Relaxed structures: NbMo

Films of NbMo with (100) faces were cut to different thicknesses. Each has the bulk's composition, and bare surfaces. The in-plane lattice was held at the bulk's, and all atoms relaxed.

The (100) surface of NbMo (Cmmm), 11.3 Å film, relaxed in PBE (Quantum ESPRESSO):
14
Lattice="4.5243 0 0 0 4.5949 0 0 0 22.6841" pbc="T T F"
Nb 0 2.297 6.533
Mo 2.262 0 6.737
Nb 0 0 8.086
Mo 2.262 2.297 8.067
Nb 0 2.297 9.717
Mo 2.262 0 9.751
Nb 0 0 11.342
Mo 2.262 2.297 11.342
Mo 2.262 0 12.933
Nb 0 2.297 12.967
Nb 0 0 14.598
Mo 2.262 2.297 14.618
Mo 2.262 0 15.947
Nb 0 2.297 16.151
